Relaxed structures: CaZrO3

Films of CaZrO3 with (010) faces were cut to different thicknesses. Each has the bulk's composition, and bare surfaces. Indices refer to the conventional cell of the ordered crystal (Cmcm). The in-plane lattice was held at the bulk's, and all atoms relaxed.

CaZrO3 (Cmcm), relaxed in HSE06:
{"group": "Cmcm", "cell": {"a": 3.17, "b": 10.409, "c": 7.646}, "sites": [["Ca", "4c", 0, 0.261, 0.75], ["O", "4c", 0, 0.0799, 0.25], ["O", "8f", 0, 0.373, 0.0597], ["Zr", "4a", 0, 0, 0]]}

CaZrO3 (Cmcm), relaxed in PBEsol:
{"group": "Cmcm", "cell": {"a": 3.159, "b": 10.329, "c": 7.622}, "sites": [["Ca", "4c", 0, 0.2603, 0.75], ["O", "4c", 0, 0.0811, 0.25], ["O", "8f", 0, 0.3717, 0.0613], ["Zr", "4a", 0, 0, 0]]}

CaZrO3 (Cmcm), relaxed in r2SCAN:
{"group": "Cmcm", "cell": {"a": 3.175, "b": 10.394, "c": 7.658}, "sites": [["Ca", "4c", 0, 0.2601, 0.75], ["O", "4c", 0, 0.0804, 0.25], ["O", "8f", 0, 0.372, 0.0605], ["Zr", "4a", 0, 0, 0]]}

CaZrO3 (Cmcm), relaxed in r2SCAN+D3(BJ):
{"group": "Cmcm", "cell": {"a": 3.165, "b": 10.344, "c": 7.635}, "sites": [["Ca", "4c", 0, 0.2597, 0.75], ["O", "4c", 0, 0.0805, 0.25], ["O", "8f", 0, 0.3714, 0.0608], ["Zr", "4a", 0, 0, 0]]}

The (010) surface of CaZrO3 (Cmcm), 5.2 Å film, relaxed in HSE06:
10
Lattice="7.6458 0 0 0 3.1696 0 0 0 17.9521" pbc="T T F"
Ca 1.911 0 6.855
O 3.978 0 7.614
O 7.491 0 7.614
O 1.911 1.585 8.257
Zr 0 1.585 8.976
Zr 3.823 1.585 8.976
O 5.734 1.585 9.695
O 0.155 0 10.338
O 3.668 0 10.338
Ca 5.734 0 11.097

The (010) surface of CaZrO3 (Cmcm), 5.2 Å film, relaxed in PBEsol:
10
Lattice="7.6221 0 0 0 3.1594 0 0 0 17.9521" pbc="T T F"
Ca 1.906 0 6.855
O 3.972 0 7.609
O 7.461 0 7.609
O 1.906 1.58 8.249
Zr 0 1.58 8.976
Zr 3.811 1.58 8.976
O 5.717 1.58 9.703
O 0.161 0 10.343
O 3.65 0 10.343
Ca 5.717 0 11.098

The (010) surface of CaZrO3 (Cmcm), 5.2 Å film, relaxed in r2SCAN:
10
Lattice="7.6578 0 0 0 3.1746 0 0 0 17.9521" pbc="T T F"
Ca 1.914 0 6.843
O 3.99 0 7.606
O 7.497 0 7.606
O 1.914 1.587 8.249
Zr 0 1.587 8.976
Zr 3.829 1.587 8.976
O 5.743 1.587 9.703
O 0.161 0 10.346
O 3.668 0 10.346
Ca 5.743 0 11.11

The (010) surface of CaZrO3 (Cmcm), 5.2 Å film, relaxed in r2SCAN+D3(BJ):
10
Lattice="7.6349 0 0 0 3.165 0 0 0 17.9521" pbc="T T F"
Ca 1.909 0 6.837
O 3.983 0 7.604
O 7.469 0 7.604
O 1.909 1.583 8.243
Zr 0 1.583 8.976
Zr 3.817 1.583 8.976
O 5.726 1.583 9.709
O 0.166 0 10.348
O 3.651 0 10.348
Ca 5.726 0 11.115

The (010) surface of CaZrO3 (Cmcm), 10.3 Å film, relaxed in HSE06:
20
Lattice="7.6458 0 0 0 3.1696 0 0 0 23.1169" pbc="T T F"
Ca 1.911 0 6.905
O 4.032 0 7.606
O 7.437 0 7.606
O 1.911 1.585 8.284
Zr 3.91 1.585 8.947
Zr 7.559 1.585 8.947
O 5.734 1.585 9.836
O 0.426 0 10.28
O 3.397 0 10.28
Ca 5.734 0 11.549
Ca 1.911 1.585 11.568
O 4.249 1.585 12.837
O 7.22 1.585 12.837
O 1.911 0 13.281
Zr 0.087 0 14.17
Zr 3.736 0 14.17
O 5.734 0 14.833
O 0.209 1.585 15.511
O 3.614 1.585 15.511
Ca 5.734 1.585 16.212

The (010) surface of CaZrO3 (Cmcm), 10.3 Å film, relaxed in PBEsol:
20
Lattice="7.6221 0 0 0 3.1594 0 0 0 23.1169" pbc="T T F"
Ca 1.906 0 6.93
O 4.024 0 7.619
O 7.409 0 7.619
O 1.906 1.58 8.309
Zr 3.903 1.58 8.966
Zr 7.53 1.58 8.966
O 5.717 1.58 9.875
O 0.436 0 10.299
O 3.375 0 10.299
Ca 5.717 0 11.564
Ca 1.906 1.58 11.553
O 4.247 1.58 12.818
O 7.186 1.58 12.818
O 1.906 0 13.242
Zr 0.092 0 14.151
Zr 3.719 0 14.151
O 5.717 0 14.808
O 0.213 1.58 15.498
O 3.598 1.58 15.498
Ca 5.717 1.58 16.187

The (010) surface of CaZrO3 (Cmcm), 10.3 Å film, relaxed in r2SCAN:
20
Lattice="7.6578 0 0 0 3.1746 0 0 0 23.1169" pbc="T T F"
Ca 1.914 0 6.899
O 4.043 0 7.601
O 7.443 0 7.601
O 1.914 1.587 8.286
Zr 3.92 1.587 8.95
Zr 7.567 1.587 8.95
O 5.743 1.587 9.852
O 0.432 0 10.289
O 3.397 0 10.289
Ca 5.743 0 11.562
Ca 1.914 1.587 11.555
O 4.261 1.587 12.827
O 7.225 1.587 12.827
O 1.914 0 13.265
Zr 0.091 0 14.167
Zr 3.738 0 14.167
O 5.743 0 14.83
O 0.215 1.587 15.516
O 3.614 1.587 15.516
Ca 5.743 1.587 16.218

The (010) surface of CaZrO3 (Cmcm), 10.3 Å film, relaxed in r2SCAN+D3(BJ):
20
Lattice="7.6349 0 0 0 3.165 0 0 0 23.1169" pbc="T T F"
Ca 1.909 0 6.905
O 4.036 0 7.605
O 7.416 0 7.605
O 1.909 1.583 8.295
Zr 3.91 1.583 8.956
Zr 7.542 1.583 8.956
O 5.726 1.583 9.864
O 0.432 0 10.295
O 3.385 0 10.295
Ca 1.909 1.583 11.55
Ca 5.726 0 11.567
O 4.25 1.583 12.822
O 7.202 1.583 12.822
O 1.909 0 13.253
Zr 0.093 0 14.161
Zr 3.724 0 14.161
O 5.726 0 14.822
O 0.219 1.583 15.512
O 3.598 1.583 15.512
Ca 5.726 1.583 16.212

The (010) surface of CaZrO3 (Cmcm), 15.5 Å film, relaxed in HSE06:
30
Lattice="7.6458 0 0 0 3.1696 0 0 0 28.2817" pbc="T T F"
Ca 1.911 0 6.874
O 4.026 0 7.584
O 7.443 0 7.584
O 1.911 1.585 8.254
Zr 3.899 1.585 8.926
Zr 7.57 1.585 8.926
O 5.734 1.585 9.794
O 0.414 0 10.267
O 3.409 0 10.267
Ca 5.734 0 11.473
Ca 1.911 1.585 11.612
O 4.296 1.585 12.825
O 7.173 1.585 12.825
O 1.911 0 13.295
Zr 0 0 14.141
Zr 3.823 0 14.141
O 5.734 0 14.987
O 0.473 1.585 15.456
O 3.35 1.585 15.456
Ca 5.734 1.585 16.669
Ca 1.911 0 16.809
O 4.237 0 18.015
O 7.232 0 18.015
O 1.911 1.585 18.488
Zr 0.076 1.585 19.356
Zr 3.747 1.585 19.356
O 5.734 1.585 20.028
O 0.203 0 20.697
O 3.62 0 20.697
Ca 5.734 0 21.408

The (010) surface of CaZrO3 (Cmcm), 15.5 Å film, relaxed in PBEsol:
30
Lattice="7.6221 0 0 0 3.1594 0 0 0 28.2817" pbc="T T F"
Ca 1.906 0 6.917
O 4.017 0 7.618
O 7.416 0 7.618
O 1.906 1.58 8.295
Zr 3.891 1.58 8.964
Zr 7.542 1.58 8.964
O 5.717 1.58 9.849
O 0.426 0 10.306
O 3.385 0 10.306
Ca 5.717 0 11.503
Ca 1.906 1.58 11.621
O 4.294 1.58 12.823
O 7.14 1.58 12.823
O 1.906 0 13.289
Zr 0 0 14.141
Zr 3.811 0 14.141
O 5.717 0 14.993
O 0.483 1.58 15.459
O 3.329 1.58 15.459
Ca 5.717 1.58 16.66
Ca 1.906 0 16.778
O 4.237 0 17.975
O 7.196 0 17.975
O 1.906 1.58 18.433
Zr 0.08 1.58 19.317
Zr 3.731 1.58 19.317
O 5.717 1.58 19.987
O 0.206 0 20.664
O 3.605 0 20.664
Ca 5.717 0 21.365

The (010) surface of CaZrO3 (Cmcm), 15.5 Å film, relaxed in r2SCAN:
30
Lattice="7.6578 0 0 0 3.1746 0 0 0 28.2817" pbc="T T F"
Ca 1.914 0 6.87
O 4.037 0 7.583
O 7.45 0 7.583
O 1.914 1.587 8.258
Zr 3.908 1.587 8.932
Zr 7.579 1.587 8.932
O 5.743 1.587 9.811
O 0.422 0 10.28
O 3.407 0 10.28
Ca 5.743 0 11.487
Ca 1.914 1.587 11.605
O 4.308 1.587 12.817
O 7.179 1.587 12.817
O 1.914 0 13.291
Zr 0 0 14.141
Zr 3.829 0 14.141
O 5.743 0 14.991
O 0.479 1.587 15.465
O 3.35 1.587 15.465
Ca 5.743 1.587 16.676
Ca 1.914 0 16.795
O 4.251 0 18.001
O 7.236 0 18.001
O 1.914 1.587 18.471
Zr 0.079 1.587 19.349
Zr 3.75 1.587 19.349
O 5.743 1.587 20.024
O 0.208 0 20.699
O 3.621 0 20.699
Ca 5.743 0 21.411

The (010) surface of CaZrO3 (Cmcm), 15.5 Å film, relaxed in r2SCAN+D3(BJ):
30
Lattice="7.6349 0 0 0 3.165 0 0 0 28.2817" pbc="T T F"
Ca 1.909 0 6.887
O 4.03 0 7.598
O 7.423 0 7.598
O 1.909 1.583 8.276
Zr 3.898 1.583 8.95
Zr 7.554 1.583 8.95
O 5.726 1.583 9.833
O 0.424 0 10.297
O 3.394 0 10.297
Ca 5.726 0 11.502
Ca 1.909 1.583 11.611
O 4.296 1.583 12.817
O 7.156 1.583 12.817
O 1.909 0 13.292
Zr 0 0 14.141
Zr 3.817 0 14.141
O 5.726 0 14.989
O 0.479 1.583 15.465
O 3.339 1.583 15.465
Ca 5.726 1.583 16.671
Ca 1.909 0 16.78
O 4.241 0 17.985
O 7.211 0 17.985
O 1.909 1.583 18.449
Zr 0.081 1.583 19.332
Zr 3.737 1.583 19.332
O 5.726 1.583 20.006
O 0.212 0 20.683
O 3.605 0 20.683
Ca 5.726 0 21.395

The (010) surface of CaZrO3 (Cmcm), 20.7 Å film, relaxed in HSE06:
40
Lattice="7.6458 0 0 0 3.1696 0 0 0 33.4465" pbc="T T F"
Ca 1.911 0 6.856
O 4.026 0 7.565
O 7.442 0 7.565
O 1.911 1.585 8.236
Zr 3.901 1.585 8.907
Zr 7.568 1.585 8.907
O 5.734 1.585 9.777
O 0.415 0 10.246
O 3.408 0 10.246
Ca 5.734 0 11.46
Ca 1.911 1.585 11.585
O 4.289 1.585 12.806
O 7.18 1.585 12.806
O 1.911 0 13.268
Zr 0.011 0 14.121
Zr 3.812 0 14.121
O 5.734 0 14.944
O 0.462 1.585 15.444
O 3.361 1.585 15.444
Ca 5.734 1.585 16.596
Ca 1.911 0 16.85
O 4.284 0 18.002
O 7.184 0 18.002
O 1.911 1.585 18.502
Zr 3.834 1.585 19.325
Zr 7.635 1.585 19.325
O 5.734 1.585 20.178
O 0.466 0 20.641
O 3.357 0 20.641
Ca 5.734 0 21.862
Ca 1.911 1.585 21.986
O 4.238 1.585 23.2
O 7.231 1.585 23.2
O 1.911 0 23.669
Zr 0.078 0 24.54
Zr 3.745 0 24.54
O 5.734 0 25.211
O 0.204 1.585 25.882
O 3.619 1.585 25.882
Ca 5.734 1.585 26.591

The (010) surface of CaZrO3 (Cmcm), 20.7 Å film, relaxed in PBEsol:
40
Lattice="7.6221 0 0 0 3.1594 0 0 0 33.4465" pbc="T T F"
Ca 1.906 0 6.919
O 4.018 0 7.618
O 7.415 0 7.618
O 1.906 1.58 8.298
Zr 3.893 1.58 8.965
Zr 7.541 1.58 8.965
O 5.717 1.58 9.853
O 0.427 0 10.306
O 3.384 0 10.306
Ca 5.717 0 11.512
Ca 1.906 1.58 11.613
O 4.287 1.58 12.824
O 7.146 1.58 12.824
O 1.906 0 13.28
Zr 0.013 0 14.142
Zr 3.798 0 14.142
O 5.717 0 14.967
O 0.472 1.58 15.468
O 3.339 1.58 15.468
Ca 5.717 1.58 16.602
Ca 1.906 0 16.844
O 4.283 0 17.979
O 7.15 0 17.979
O 1.906 1.58 18.48
Zr 3.824 1.58 19.305
Zr 7.609 1.58 19.305
O 5.717 1.58 20.167
O 0.476 0 20.622
O 3.335 0 20.622
Ca 5.717 0 21.834
Ca 1.906 1.58 21.934
O 4.238 1.58 23.141
O 7.195 1.58 23.141
O 1.906 0 23.593
Zr 0.081 0 24.481
Zr 3.73 0 24.481
O 5.717 0 25.149
O 0.207 1.58 25.828
O 3.604 1.58 25.828
Ca 5.717 1.58 26.527

The (010) surface of CaZrO3 (Cmcm), 20.7 Å film, relaxed in r2SCAN:
40
Lattice="7.6578 0 0 0 3.1746 0 0 0 33.4465" pbc="T T F"
Ca 1.914 0 6.857
O 4.038 0 7.567
O 7.449 0 7.567
O 1.914 1.587 8.244
Zr 3.91 1.587 8.917
Zr 7.577 1.587 8.917
O 5.743 1.587 9.799
O 0.423 0 10.264
O 3.406 0 10.264
Ca 5.743 0 11.479
Ca 1.914 1.587 11.581
O 4.301 1.587 12.802
O 7.186 1.587 12.802
O 1.914 0 13.267
Zr 0.012 0 14.125
Zr 3.817 0 14.125
O 5.743 0 14.95
O 0.469 1.587 15.457
O 3.36 1.587 15.457
Ca 5.743 1.587 16.604
Ca 1.914 0 16.842
O 4.297 0 17.989
O 7.189 0 17.989
O 1.914 1.587 18.496
Zr 3.841 1.587 19.321
Zr 7.646 1.587 19.321
O 5.743 1.587 20.18
O 0.472 0 20.645
O 3.357 0 20.645
Ca 5.743 0 21.865
Ca 1.914 1.587 21.968
O 4.252 1.587 23.183
O 7.235 1.587 23.183
O 1.914 0 23.648
Zr 0.081 0 24.53
Zr 3.748 0 24.53
O 5.743 0 25.203
O 0.209 1.587 25.879
O 3.62 1.587 25.879
Ca 5.743 1.587 26.59

The (010) surface of CaZrO3 (Cmcm), 20.7 Å film, relaxed in r2SCAN+D3(BJ):
40
Lattice="7.6349 0 0 0 3.165 0 0 0 33.4465" pbc="T T F"
Ca 1.909 0 6.885
O 4.031 0 7.595
O 7.422 0 7.595
O 1.909 1.583 8.275
Zr 3.9 1.583 8.947
Zr 7.552 1.583 8.947
O 5.726 1.583 9.834
O 0.424 0 10.293
O 3.393 0 10.293
Ca 5.726 0 11.507
Ca 1.909 1.583 11.598
O 4.289 1.583 12.814
O 7.163 1.583 12.814
O 1.909 0 13.28
Zr 0.012 0 14.137
Zr 3.805 0 14.137
O 5.726 0 14.959
O 0.47 1.583 15.469
O 3.348 1.583 15.469
Ca 5.726 1.583 16.609
Ca 1.909 0 16.838
O 4.287 0 17.978
O 7.165 0 17.978
O 1.909 1.583 18.488
Zr 3.83 1.583 19.309
Zr 7.622 1.583 19.309
O 5.726 1.583 20.167
O 0.472 0 20.632
O 3.346 0 20.632
Ca 5.726 0 21.848
Ca 1.909 1.583 21.94
O 4.242 1.583 23.154
O 7.211 1.583 23.154
O 1.909 0 23.613
Zr 0.082 0 24.5
Zr 3.735 0 24.5
O 5.726 0 25.172
O 0.213 1.583 25.852
O 3.604 1.583 25.852
Ca 5.726 1.583 26.561
